Tetragonal SrMnIn2 from first principles

SrMnIn2 was derived from SrMnSn2 (I4/mmm; itself made from SrMnBi2 by substitution) by replacing Sn by In.

We optimised the atoms and lattice with plane-wave PBE in VASP, keeping the symmetry. For comparison we relaxed it with the machine-learned potential MACE-MPA-0.

Computing times, on virtual CPUs of a shared server
Method | k-points | One run
PBE (VASP) | 8×8×8 | 3.5 min on 8 CPUs
MACE-MPA-0 | n/a | under 1 s on 1 CPU
One run is the wall time to compute the 8-atom cell from scratch, at fixed geometry with those k-points, plus any analysis of its bands, orbitals and charges, which differs between methods.

The cell's proportions changed by 29% as it relaxed. A machine-learned potential finds that this structure, once disturbed, distorts and gains at least 96 meV per atom. The density of states is a broadened average over interpolated bands, and can be 20% or more from the value at the Fermi level itself. The formation energy's elemental references include antiferromagnetic fcc Mn. Bulk SrMnIn2 was computed with parallel spins. At its relaxed geometry under PBE, the lower of two antiparallel starts ends about 30 meV per magnetic atom lower, so the moment, gap and stability given are not the ground state's.

The crystal is tetragonal, I4/mmm (No. 139), with a = 4.805 Å, c = 19.178 Å. Its sites are Mn 4d (0, 1/2, 1/4); Sr 4e (0, 0, 0.1278); In 4c (0, 1/2, 0), 4e (0, 0, 0.3294).

At 0 K, MACE-MPA-0 finds it unstable, with imaginary vibration in a supercell of 32 atoms (down to 44i cm⁻¹).

Property | PBE | MACE-MPA-0
Formation energy (eV/atom) | 0.019 | −0.005
Spin moment per atom (μB) | 0.95 | n/a
Volume per atom (Å³) | 27.67 | 26.75
Bulk modulus (GPa) | n/a | 32
Density of states at E_F (states/eV per atom) | 0.77 | n/a

It has no band gap in PBE, and the states at the Fermi level are mainly Mn d and In p. Local-orbital LDA in the program SIESTA disagrees on the volume per atom, giving 24.56 Å³.